GdNi9Al2 (R-3m)

The starting structure is that of Mg2CeNi9 (R-3m), with Ce replaced by Gd, and Mg replaced by Al.

Method
VASP relaxed the atoms and the lattice in PBE+U, with PBE PAW potentials (Al, Ni_pv, Gd), a 520 eV cutoff, Gaussian smearing of 0.1 eV, U = 6 eV on Gd f and 6×6×6 k-points along the computed cell's own vectors. The spins are collinear and spin–orbit coupling is left out, so no moment has an orbital part. An atom's moment is the part within a sphere round it, so the atoms' moments needn't add up to the cell's. In a test, a search of spin orders like the one below ended with antiparallel spins for three in four known antiferromagnets, and with parallel ones for seven in eight ferromagnets.

Computing times, on virtual CPUs of a shared server
Method | k-points | Work | Runs | Total CPU time
PBE+U (VASP) | 6×6×6 | 1 cell of 12 atoms, relaxed | 6 | 20 h
A total includes any relaxation, mostly from another method's geometry, and further runs for band edges, spin states, other properties or references, whose cells and meshes can differ.

The PBE+U formation energy is against the pure elements, each relaxed by the same method, and has no fitted corrections. In a test on known compounds, such values lay typically 0.05 eV per atom from measured enthalpies, and over 0.18 in one case of ten. It doesn't show whether the crystal is stable against other compounds.

Structure
The crystal is trigonal (R-3m). Its 12-atom cell in extended XYZ format, in Å:
12
Lattice="2.4063 4.1678 0 -2.4063 4.1678 0 0 -2.7785 7.6774" pbc="T T T"
Al 0 5.557 4.351
Al 0 0 3.326
Ni -1.227 2.07 2.018
Ni 0 4.195 2.018
Ni 1.227 2.07 2.018
Ni 1.227 3.487 5.66
Ni 0 1.362 5.66
Ni 0 2.779 0.019
Ni -1.227 3.487 5.66
Ni 0 2.779 3.839
Ni 0 2.779 7.658
Gd 0 0 0

Spin moments in μB, in the same order of atoms:
PBE+U: 0.00 0.00 −0.20 −0.20 −0.20 −0.20 −0.20 −0.24 −0.20 −0.18 −0.24 6.91

Results
Property | Method and value
Net spin moment of the 12-atom cell | PBE+U gives 5.45 μB
Formation energy | PBE+U gives −0.294 eV/atom
Volume | PBE+U gives 12.83 Å³ per atom

In PBE+U the state given has antiparallel spins that don't cancel, and no gap or one of under 0.1 eV. Its spins started with sizes of 1.5 μB on Ni and 7 μB on Gd. The crystal was first relaxed from a start with the spin of Gd opposed to those of the 3d metals, and two other patterns of signs were then tried at that geometry. The first state is the one given. The nearest other had antiparallel spins that cancel, and lay 16 meV per atom of Gd above it. An order that wasn't tried may lie lower. The relaxation kept the symmetry of the atoms and their starting spins. Any distortions of under 0.02 Å were then averaged out.